Relaxed structures: Hf3Zr2N5

In Hf3Zr2N5, one Zr atom in 6 was replaced by Sc, Sn or Ta. All runs used one cell of 30 atoms, in which the atoms and the lattice relaxed.

Hf3Zr2N5 (C2/m), relaxed in PBE (VASP):
{"group": "C2/m", "cell": {"a": 5.579, "b": 3.223, "c": 13.311, "beta": 98.09}, "sites": [["Hf", "2d", 0, 0.5, 0.5], ["Hf", "4i", 0.1005, 0, 0.3015], ["N", "2a", 0, 0, 0], ["N", "4i", 0.0982, 0.5, 0.7946], ["N", "4i", 0.1997, 0, 0.5992], ["Zr", "4i", 0.2002, 0.5, 0.1007]]}

Sc substituting for Zr in Hf3Zr2N5 (C2/m), 1 in 6, relaxed in PBE (VASP):
30
Lattice="-0.001 -5.5756 -0.001 -4.8281 -2.7887 0.001 1.6131 -0.9313 -13.1568" pbc="T T T"
Zr -3.206 -5.573 -11.842
Zr -0.007 -5.572 -11.842
Zr -1.606 -2.802 -11.842
N -3.216 -7.436 -10.464
N -1.606 -4.649 -10.45
N 0.002 -1.861 -10.464
Hf -1.608 -6.508 -9.195
Hf -3.217 -3.719 -9.194
Hf 0.003 -3.718 -9.195
N -3.218 -5.579 -7.884
N 0.002 -5.577 -7.885
N -1.607 -2.788 -7.884
Hf -3.218 -7.435 -6.573
Hf -1.608 -4.648 -6.573
Hf 0.001 -1.86 -6.573
N -1.609 -6.507 -5.263
N -3.218 -3.718 -5.274
N 0.002 -3.717 -5.263
Hf -3.218 -5.567 -3.958
Hf 0.009 -5.582 -3.959
Hf -1.617 -2.794 -3.958
N -3.219 -7.453 -2.688
N -1.625 -4.638 -2.689
N 0.016 -1.85 -2.688
Zr -1.609 -6.505 -1.322
Sc -3.219 -3.718 -1.325
Zr -0.001 -3.718 -1.322
N -3.219 -5.557 -0.016
N -4.812 -2.798 -0.015
N -1.626 -2.798 -0.016

Sn substituting for Zr in Hf3Zr2N5 (C2/m), 1 in 6, relaxed in PBE (VASP):
30
Lattice="-0.0002 -5.5981 0.0009 -4.848 -2.7992 -0.0009 1.6123 -0.9309 -13.3548" pbc="T T T"
N -1.619 -6.562 -13.26
N 1.584 -6.512 -13.256
N 0.025 -3.714 -13.26
Zr -3.207 -5.582 -11.948
Zr -0.032 -5.58 -11.947
Zr -1.618 -2.829 -11.948
N -3.235 -7.462 -10.586
N -0.003 -1.865 -10.586
N -1.618 -4.664 -10.549
Hf -1.619 -6.53 -9.31
Hf -3.234 -3.731 -9.32
Hf -0.003 -3.73 -9.31
N -3.235 -5.596 -8.004
N -0.001 -5.598 -8.003
N -1.619 -2.798 -8.004
Hf -3.233 -7.466 -6.698
Hf -1.621 -4.662 -6.692
Hf 0 -1.864 -6.698
N -1.618 -6.532 -5.384
N -3.235 -3.73 -5.411
N 0 -3.73 -5.384
Hf -3.234 -5.569 -4.085
Hf 0.024 -5.612 -4.085
Hf -1.642 -2.812 -4.085
N -1.581 -4.685 -2.85
N -3.234 -7.423 -2.848
N -0.037 -1.885 -2.848
Zr -1.617 -6.531 -1.337
Sn -3.233 -3.732 -1.32
Zr -0.001 -3.731 -1.337

Ta substituting for Zr in Hf3Zr2N5 (C2/m), 1 in 6, relaxed in PBE (VASP):
30
Lattice="-0.0008 -5.567 -0.0015 -4.8208 -2.7842 0.0015 1.6126 -0.9311 -13.1346" pbc="T T T"
Zr -3.208 -5.57 -11.831
Zr 0.003 -5.569 -11.833
Zr -1.602 -2.788 -11.831
N -1.603 -4.642 -10.459
N -3.21 -7.426 -10.445
N 0.005 -1.858 -10.445
Hf -1.603 -6.493 -9.182
Hf -3.207 -3.716 -9.184
Hf 0 -3.716 -9.182
N -3.212 -5.572 -7.869
N 0.003 -5.569 -7.87
N -1.602 -2.784 -7.869
Hf -3.212 -7.429 -6.561
Hf -1.608 -4.639 -6.557
Hf 0.006 -1.855 -6.561
N -1.605 -6.496 -5.254
N 0.002 -3.713 -5.254
N -3.211 -3.713 -5.24
Hf -3.212 -5.566 -3.94
Hf 0.003 -5.569 -3.94
Hf -1.607 -2.786 -3.94
N -3.213 -7.447 -2.666
N -1.626 -4.629 -2.666
N 0.021 -1.845 -2.666
Zr -1.607 -6.495 -1.324
Ta -3.214 -3.712 -1.318
Zr 0 -3.712 -1.324
N -3.214 -5.54 -0.036
N -4.797 -2.798 -0.033
N -1.631 -2.797 -0.036
